Relaxed structures: HfSnS3Se

One point defect at a time was put into HfSnS3Se: S vacancy (site 1 of 3); S vacancy (site 2 of 3); S-on-Sn antisite. The perfect cell has 24 atoms. Its lattice was held, and the atoms relaxed.

HfSnS3Se (P3m1), relaxed in r2SCAN+D3(BJ) (VASP):
{"group": "P3m1", "cell": {"a": 3.671, "c": 11.957}, "sites": [["Hf", "1a", 0, 0, 0.0083], ["S", "1b", "1/3", "2/3", 0.1243], ["S", "1b", "1/3", "2/3", 0.6196], ["S", "1c", "2/3", "1/3", 0.3758], ["Se", "1c", "2/3", "1/3", 0.8741], ["Sn", "1a", 0, 0, 0.4977]]}

A neutral S vacancy (site 1 of 3) in HfSnS3Se (P3m1), 24-atom cell, relaxed in r2SCAN+D3(BJ) (VASP):
23
Lattice="7.3412 0 0 -3.6706 6.3576 0 0 0 11.9574" pbc="T T T"
Hf 1.8 3.158 0.109
Hf 5.471 3.157 0.132
Hf -0.034 6.335 0.109
Hf 3.636 6.336 0.122
S -0.029 2.097 1.522
S 3.628 2.093 1.489
S -1.868 5.282 1.522
S 1.801 5.276 1.498
S 5.185 1.056 4.458
S 3.509 3.96 4.458
S 0.027 4.252 4.533
Sn 0.209 0.119 5.343
Sn 5.506 3.177 5.924
Sn 1.848 3.366 6.201
Sn 0.17 6.273 6.201
S 0.04 2.138 7.336
S -1.797 5.321 7.336
S 2.152 5.479 7.411
S 3.667 2.116 7.477
Se 1.795 1.035 10.466
Se 5.48 1.047 10.475
Se -0.039 4.214 10.469
Se 3.648 4.219 10.475

A neutral S vacancy (site 1 of 3) in HfSnS3Se (P3m1), 24-atom cell, relaxed in PBE+D3(BJ) (VASP):
23
Lattice="7.325 0 0 -3.6625 6.3436 0 0 0 11.703" pbc="T T T"
Hf 5.459 3.15 0.132
Hf 1.795 3.151 0.101
Hf -0.035 6.319 0.101
Hf 3.628 6.322 0.121
S -0.026 2.093 1.535
S 3.619 2.087 1.491
S -1.861 5.272 1.535
S 1.795 5.264 1.503
S 5.167 1.054 4.314
S 3.498 3.945 4.314
S 0.027 4.243 4.395
Sn 0.217 0.123 5.204
Sn 5.493 3.169 5.805
Sn 1.845 3.355 6.081
Sn 0.167 6.261 6.081
S 0.037 2.116 7.232
S -1.81 5.314 7.232
S 2.163 5.476 7.299
S 3.665 2.114 7.382
Se 1.789 1.031 10.182
Se 5.471 1.047 10.195
Se -0.04 4.204 10.183
Se 3.644 4.212 10.195

A neutral S vacancy (site 2 of 3) in HfSnS3Se (P3m1), 24-atom cell, spin-polarized, relaxed in r2SCAN+D3(BJ) (VASP):
{"group": "P3m1", "cell": {"a": 7.341, "c": 11.957}, "sites": [["Hf", "1b", "1/3", "2/3", 0.0106], ["Hf", "3d", 0.3426, 0.1713, 0.0052], ["S", "1a", 0, 0, 0.6202], ["S", "1c", "2/3", "1/3", 0.376], ["S", "3d", 0.0013, 0.5006, 0.6196], ["S", "3d", 0.1658, 0.3316, 0.3748], ["S", "3d", 0.5019, 0.0038, 0.1254], ["Se", "1c", "2/3", "1/3", 0.8698], ["Se", "3d", 0.1656, 0.3312, 0.8767], ["Sn", "1b", "1/3", "2/3", 0.4962], ["Sn", "3d", 0.3332, 0.1666, 0.4978]]}

A neutral S vacancy (site 2 of 3) in HfSnS3Se (P3m1), 24-atom cell, spin-polarized, relaxed in PBE+D3(BJ) (VASP):
{"group": "P3m1", "cell": {"a": 7.325, "c": 11.703}, "sites": [["Hf", "1b", "1/3", "2/3", 0.0097], ["Hf", "3d", 0.3422, 0.1711, 0.0055], ["S", "1a", 0, 0, 0.6257], ["S", "1c", "2/3", "1/3", 0.3726], ["S", "3d", 0.0015, 0.5007, 0.6249], ["S", "3d", 0.1653, 0.3305, 0.3708], ["S", "3d", 0.5018, 0.0035, 0.129], ["Se", "1c", "2/3", "1/3", 0.8656], ["Se", "3d", 0.1654, 0.3308, 0.8715], ["Sn", "1b", "1/3", "2/3", 0.4962], ["Sn", "3d", 0.3332, 0.1666, 0.4988]]}

A neutral S-on-Sn antisite in HfSnS3Se (P3m1), 24-atom cell, relaxed in r2SCAN+D3(BJ) (VASP):
24
Lattice="7.3412 0 0 -3.6706 6.3576 0 0 0 11.9574" pbc="T T T"
Hf -1.738 3.118 0.098
Hf 1.937 3.115 0.12
Hf -3.574 6.296 0.112
Hf 0.097 6.296 0.098
S 0.092 2.062 1.498
S 3.779 2.051 1.488
S -1.737 5.236 1.484
S 1.926 5.239 1.498
S 1.838 1.018 4.364
S 3.703 4.25 4.364
S -0.081 4.28 4.526
S 5.548 1.03 4.669
Sn 1.879 3.149 5.544
Sn 3.39 0.055 6.013
Sn 5.314 3.386 6.013
S 6.825 0.293 6.172
S -0.228 2.02 7.335
S 1.803 5.537 7.335
S 3.418 2.26 7.358
S -1.755 5.247 7.592
Se 1.925 1.001 10.463
Se 5.6 1 10.46
Se 0.112 4.169 10.451
Se 3.762 4.182 10.463

A neutral S-on-Sn antisite in HfSnS3Se (P3m1), 24-atom cell, relaxed in PBE+D3(BJ) (VASP):
24
Lattice="7.325 0 0 -3.6625 6.3436 0 0 0 11.703" pbc="T T T"
Hf -1.772 3.134 0.087
Hf 1.894 3.13 0.105
Hf -3.605 6.305 0.098
Hf 0.058 6.304 0.087
S 0.055 2.081 1.494
S 3.731 2.07 1.499
S -1.772 5.247 1.487
S 1.884 5.248 1.494
S 1.769 1.069 4.325
S 3.617 4.269 4.325
S -0.078 4.269 4.375
S 5.579 1.003 4.476
Sn 1.806 3.181 5.687
Sn 3.474 0.033 5.872
S 7.043 0.158 5.88
Sn 5.367 3.311 5.872
S -0.114 2.001 7.223
S 1.868 5.434 7.223
S 3.554 2.172 7.297
S -1.84 5.286 7.403
Se 1.885 1.02 10.172
Se 5.549 1.02 10.169
Se 0.071 4.183 10.152
Se 3.717 4.194 10.172
